Relaxed structures: Ta3NbN4O4

In Ta3NbN4O4, every Nb atom was replaced by V, Sb or Bi. Each began in the structure of Ta3NbN4O4, and the atoms and the lattice relaxed within its symmetry.

Ta3VN4O4 (Cm), relaxed in r2SCAN (VASP):
{"group": "Cm", "cell": {"a": 12.847, "b": 3.852, "c": 6.669, "beta": 108.11}, "sites": [["N", "2a", 0.0577, 0.5, 0.8488], ["N", "2a", 0.2364, 0, 0.8476], ["N", "2a", 0.2563, 0.5, 0.1407], ["N", "2a", 0.4483, 0, 0.1312], ["O", "2a", 0.1346, 0, 0.2121], ["O", "2a", 0.1466, 0.5, 0.5242], ["O", "2a", 0.3582, 0, 0.4861], ["O", "2a", 0.3722, 0.5, 0.79], ["Ta", "2a", 0.1087, 0.5, 0.2322], ["Ta", "2a", 0.3108, 0, 0.1832], ["Ta", "2a", 0.3887, 0, 0.7846], ["V", "2a", 0.1816, 0.5, 0.8192]]}

Ta3VN4O4 (Cm), relaxed in PBEsol (VASP):
{"group": "Cm", "cell": {"a": 12.811, "b": 3.853, "c": 6.633, "beta": 108.09}, "sites": [["N", "2a", 0.0578, 0.5, 0.8506], ["N", "2a", 0.2355, 0, 0.8468], ["N", "2a", 0.2566, 0.5, 0.1403], ["N", "2a", 0.4482, 0, 0.1316], ["O", "2a", 0.1349, 0, 0.212], ["O", "2a", 0.1466, 0.5, 0.5243], ["O", "2a", 0.3587, 0, 0.4863], ["O", "2a", 0.3721, 0.5, 0.7902], ["Ta", "2a", 0.1089, 0.5, 0.2296], ["Ta", "2a", 0.3096, 0, 0.1825], ["Ta", "2a", 0.3887, 0, 0.7866], ["V", "2a", 0.1822, 0.5, 0.8193]]}

Ta3SbN4O4 (Cm), relaxed in r2SCAN (VASP):
{"group": "Cm", "cell": {"a": 13.138, "b": 3.846, "c": 6.783, "beta": 107.65}, "sites": [["N", "2a", 0.053, 0.5, 0.8701], ["N", "2a", 0.2403, 0, 0.8484], ["N", "2a", 0.26, 0.5, 0.1414], ["N", "2a", 0.4446, 0, 0.1347], ["O", "2a", 0.1362, 0.5, 0.5002], ["O", "2a", 0.1395, 0, 0.2102], ["O", "2a", 0.3592, 0.5, 0.7877], ["O", "2a", 0.363, 0, 0.4968], ["Sb", "2a", 0.1899, 0.5, 0.8016], ["Ta", "2a", 0.1008, 0.5, 0.2079], ["Ta", "2a", 0.3129, 0, 0.2045], ["Ta", "2a", 0.4006, 0, 0.7966]]}

Ta3SbN4O4 (Cm), relaxed in PBEsol (VASP):
{"group": "Cm", "cell": {"a": 13.141, "b": 3.846, "c": 6.77, "beta": 107.57}, "sites": [["N", "2a", 0.0527, 0.5, 0.8702], ["N", "2a", 0.241, 0, 0.8501], ["N", "2a", 0.2603, 0.5, 0.1414], ["N", "2a", 0.4445, 0, 0.1353], ["O", "2a", 0.1361, 0.5, 0.4977], ["O", "2a", 0.14, 0, 0.2081], ["O", "2a", 0.3601, 0.5, 0.7884], ["O", "2a", 0.3624, 0, 0.4979], ["Sb", "2a", 0.1898, 0.5, 0.8011], ["Ta", "2a", 0.1007, 0.5, 0.2054], ["Ta", "2a", 0.3122, 0, 0.2053], ["Ta", "2a", 0.4002, 0, 0.799]]}

Ta3BiN4O4 (Cm), relaxed in r2SCAN (VASP):
{"group": "Cm", "cell": {"a": 13.394, "b": 3.85, "c": 6.946, "beta": 107.4}, "sites": [["Bi", "2a", 0.1845, 0.5, 0.796], ["N", "2a", 0.0495, 0.5, 0.8804], ["N", "2a", 0.2491, 0, 0.8576], ["N", "2a", 0.2609, 0.5, 0.1559], ["N", "2a", 0.4428, 0, 0.1339], ["O", "2a", 0.1267, 0.5, 0.4857], ["O", "2a", 0.1381, 0, 0.2051], ["O", "2a", 0.3669, 0, 0.4984], ["O", "2a", 0.3676, 0.5, 0.7817], ["Ta", "2a", 0.0979, 0.5, 0.2037], ["Ta", "2a", 0.3159, 0, 0.2112], ["Ta", "2a", 0.4002, 0, 0.7905]]}

Ta3BiN4O4 (Cm), relaxed in PBEsol (VASP):
{"group": "Cm", "cell": {"a": 13.354, "b": 3.852, "c": 6.931, "beta": 107.28}, "sites": [["Bi", "2a", 0.1848, 0.5, 0.7955], ["N", "2a", 0.0495, 0.5, 0.881], ["N", "2a", 0.2497, 0, 0.8609], ["N", "2a", 0.2609, 0.5, 0.1553], ["N", "2a", 0.4427, 0, 0.1335], ["O", "2a", 0.1265, 0.5, 0.484], ["O", "2a", 0.1393, 0, 0.2042], ["O", "2a", 0.3663, 0, 0.4991], ["O", "2a", 0.3677, 0.5, 0.7814], ["Ta", "2a", 0.0983, 0.5, 0.2019], ["Ta", "2a", 0.3149, 0, 0.2112], ["Ta", "2a", 0.3996, 0, 0.7919]]}

Ta3VN4O4 (Cm), held on the lattice of Ta3NbN4O4, relaxed in r2SCAN (VASP):
{"group": "Cm", "cell": {"a": 13.09, "b": 3.862, "c": 6.741, "beta": 107.73}, "sites": [["N", "2a", 0.0579, 0.5, 0.8471], ["N", "2a", 0.2392, 0, 0.8495], ["N", "2a", 0.2541, 0.5, 0.1396], ["N", "2a", 0.4482, 0, 0.1329], ["O", "2a", 0.1332, 0, 0.2119], ["O", "2a", 0.1463, 0.5, 0.5237], ["O", "2a", 0.3554, 0, 0.4852], ["O", "2a", 0.3761, 0.5, 0.7908], ["Ta", "2a", 0.1077, 0.5, 0.2343], ["Ta", "2a", 0.3116, 0, 0.1821], ["Ta", "2a", 0.3896, 0, 0.7828], ["V", "2a", 0.1805, 0.5, 0.8202]]}

Ta3VN4O4 (Cm), held on the lattice of Ta3NbN4O4, relaxed in PBEsol (VASP):
{"group": "Cm", "cell": {"a": 13.055, "b": 3.863, "c": 6.703, "beta": 107.7}, "sites": [["N", "2a", 0.0581, 0.5, 0.8493], ["N", "2a", 0.2384, 0, 0.8486], ["N", "2a", 0.2544, 0.5, 0.1391], ["N", "2a", 0.448, 0, 0.1326], ["O", "2a", 0.1339, 0, 0.2117], ["O", "2a", 0.1462, 0.5, 0.5237], ["O", "2a", 0.3558, 0, 0.4853], ["O", "2a", 0.3758, 0.5, 0.7909], ["Ta", "2a", 0.1079, 0.5, 0.2314], ["Ta", "2a", 0.3106, 0, 0.1817], ["Ta", "2a", 0.3897, 0, 0.7855], ["V", "2a", 0.1811, 0.5, 0.8201]]}
